Relaxed structures: Mg2GaPN4

In Mg2GaPN4, one N atom in 16 (site 3 of 3) was replaced by S or As. All runs used one cell of 32 atoms, in which the atoms and the lattice relaxed.

S substituting for N (site 3 of 3) in Mg2GaPN4 (Pmn21), 1 in 16, relaxed in r2SCAN:
32
Lattice="0.0365 -5.6746 -5.0925 -0.0005 5.6818 -5.1006 6.4252 -0.0157 -5.1179" pbc="T T T"
Mg 4.884 0.902 -12.727
N 6.34 3.474 -10.746
N 4.947 1.103 -10.578
Mg 1.647 -1.043 -10.319
Mg 4.915 -0.971 -10.214
Ga 3.216 2.022 -10.204
P 6.193 2.037 -10.041
N 6.413 -3.742 -8.525
N 6.387 2.044 -8.443
N 2.033 -1.12 -8.265
N 3.17 2.239 -8.26
N 3.334 -3.495 -8.179
N 4.308 4.705 -8.219
N 4.72 -1.093 -8.099
Mg 1.636 0.871 -8.076
Mg 4.774 1.003 -7.675
Ga 6.374 -2.053 -7.61
P 3.317 -1.917 -7.641
Ga 0.127 -1.779 -7.595
P 3.136 3.773 -7.602
N 3.246 -1.97 -5.989
N 3.277 3.71 -5.953
N 0.053 -2.23 -5.637
S 1.525 0.946 -5.629
N 5.07 1.07 -5.605
N 1.452 -4.611 -5.498
P 0.039 -3.77 -5.054
Mg 4.784 -0.933 -5.108
Ga 3.494 2.087 -4.999
Mg 1.68 -1.298 -4.901
N 1.657 -1.123 -2.83
Mg 1.619 1.001 -2.565

S substituting for N (site 3 of 3) in Mg2GaPN4 (Pmn21), 1 in 16, relaxed in PBEsol:
32
Lattice="0.0406 -5.6986 -5.1035 -0.0056 5.6948 -5.0993 6.404 -0.0265 -5.1221" pbc="T T T"
Mg 4.857 0.923 -12.735
N 6.43 -2.269 -10.791
N 6.322 3.473 -10.765
N 4.919 1.086 -10.61
Mg 1.635 -1.053 -10.312
P 6.436 -3.809 -10.186
Mg 4.884 -0.979 -10.221
Ga 3.203 2.008 -10.219
P 6.172 2.015 -10.071
N 6.399 -3.739 -8.533
N 6.356 2.013 -8.461
N 3.185 2.242 -8.267
N 3.301 -3.51 -8.188
N 1.952 -1.136 -8.242
N 4.673 -1.097 -8.116
Mg 1.641 0.886 -8.088
N 4.47 4.651 -8.141
Mg 4.75 0.976 -7.668
Ga 6.371 -2.039 -7.629
Ga 0.064 -1.851 -7.622
P 3.276 -1.93 -7.643
P 3.174 3.767 -7.596
N 3.235 -1.983 -5.985
N 3.253 3.709 -5.941
S 1.524 0.943 -5.651
N 5.042 1.052 -5.593
N 1.44 -4.632 -5.503
Mg 4.778 -0.949 -5.104
Ga 3.465 2.078 -5.001
Mg 1.653 -1.307 -4.933
N 1.733 -1.102 -2.87
Mg 1.603 1.001 -2.561

As substituting for N (site 3 of 3) in Mg2GaPN4 (Pmn21), 1 in 16, relaxed in r2SCAN:
32
Lattice="0.0838 -5.7681 -5.1265 -0.0371 5.7554 -5.1123 6.2946 -0.0722 -5.1477" pbc="T T T"
Mg 4.765 0.94 -12.765
N 3.328 -2.043 -11.069
N 6.161 3.483 -10.784
N 4.769 1.083 -10.652
Mg 1.653 -1.088 -10.406
Mg 4.876 -0.998 -10.255
Ga 3.145 2.042 -10.29
P 6.339 -3.902 -10.249
P 6.082 1.977 -10.129
N 6.311 -3.792 -8.603
N 6.208 1.98 -8.496
N 1.851 -1.189 -8.299
N 3.148 2.314 -8.33
N 3.266 -3.535 -8.211
Mg 1.629 0.907 -8.214
N 4.598 -1.123 -8.15
N 4.525 4.67 -8.109
P 3.202 -1.964 -7.677
Mg 4.634 0.96 -7.685
Ga 6.27 -2.136 -7.62
Ga 0.1 -1.987 -7.64
P 3.173 3.79 -7.58
N 3.168 -2.006 -6.026
N 0.056 -2.309 -5.716
As 1.449 0.822 -5.735
N 4.928 1.022 -5.609
N 1.454 -4.696 -5.512
Mg 4.691 -0.975 -5.119
Ga 3.334 2.053 -5.025
Mg 1.641 -1.418 -4.856
N 1.77 -1.127 -2.808
Mg 1.558 0.989 -2.629

As substituting for N (site 3 of 3) in Mg2GaPN4 (Pmn21), 1 in 16, relaxed in PBEsol:
32
Lattice="0.0842 -5.7754 -5.1331 -0.0393 5.7644 -5.1209 6.2861 -0.0729 -5.1542" pbc="T T T"
Mg 4.761 0.941 -12.78
N 3.325 -2.051 -11.081
N 6.15 3.489 -10.801
N 4.76 1.08 -10.667
Mg 1.651 -1.088 -10.423
P 6.33 -3.906 -10.267
Mg 4.874 -0.998 -10.267
Ga 3.139 2.047 -10.309
P 6.076 1.978 -10.144
N 6.303 -3.79 -8.615
N 6.201 1.987 -8.505
N 1.846 -1.185 -8.314
N 3.141 2.32 -8.348
N 3.261 -3.541 -8.223
N 4.594 -1.12 -8.161
Mg 1.624 0.908 -8.234
N 4.521 4.679 -8.119
Ga 0.1 -1.984 -7.652
P 3.197 -1.964 -7.689
Mg 4.622 0.962 -7.696
Ga 6.259 -2.138 -7.628
P 3.169 3.796 -7.589
N 3.162 -2.007 -6.034
As 1.445 0.81 -5.753
N 0.055 -2.309 -5.73
N 4.916 1.018 -5.618
N 1.453 -4.706 -5.522
Mg 4.683 -0.977 -5.121
Ga 3.327 2.053 -5.029
Mg 1.637 -1.428 -4.848
N 1.767 -1.122 -2.803
Mg 1.555 0.991 -2.627
